Crystal record: InCo2Sb (P-6m2)

This crystal was modelled from InCu2Sb (P-6m2; itself made from SnCu by substitution) by replacing Cu by Co.

PBE: plane-wave DFT (VASP), gave the structure
SevenNet-0: machine-learned potential, relaxed for itself
r2SCAN: meta-GGA DFT (VASP), at the PBE geometry

Computing times, on virtual CPUs of a shared server
Method | k-points | One run
PBE (VASP) | 11×11×8 | 3.3 min on 1 CPU
r2SCAN (VASP) | 11×11×8 | 9.2 min on 2 CPUs
SevenNet-0 | n/a | under 1 s on 1 CPU
One run is the wall time to compute the 4-atom cell from scratch, at fixed geometry with those k-points, plus any analysis of its bands, orbitals and charges, which differs between methods.

The plasma energy is the unscreened one, from the bands' slopes on the Fermi surface, which was sampled on a fine grid of its own, and not on the k-mesh. It is not the plasmon's energy, which is shifted by transitions between bands. Among metals that have been measured, Drude fits to optical data mostly come within 10% of such values for simple and noble metals. They are up to about 40% lower for transition metals and their compounds, and lower still for strongly correlated ones. The mean over directions is a root mean square, and can be far from the value in any one direction: here the values in the basal plane and along c differ by a factor of up to 1.5. Bulk InCo2Sb was computed with parallel spins. At its relaxed geometry under PBE, the lower of two antiparallel starts ends within 15 meV per magnetic atom, so the true order is left open.

{"space_group": "P-6m2 (No. 187)", "abc_angstrom": [4.045, 4.045, 4.948], "angles": [90, 90, 120], "sites": [["Co", "2i", 0.6667, 0.3333, 0.243], ["In", "1d", 0.3333, 0.6667, 0.5], ["Sb", "1a", 0, 0, 0]]}

Property | Method and value
Formation energy (eV/atom) | PBE gives 0.056, SevenNet-0 gives 0.043
Spin moment per atom (μB) | PBE gives 0.41, r2SCAN gives 0.58
Volume per atom (Å³) | PBE gives 17.53, SevenNet-0 gives 17.21
Drude plasma energy (mean over directions), in eV | PBE gives 5.37

It has no band gap in PBE, and the states at the Fermi level are mainly Co d.

At 0 K, SevenNet-0 finds no imaginary vibration in a supercell of 32 atoms. In PBE it is unstable against its elements.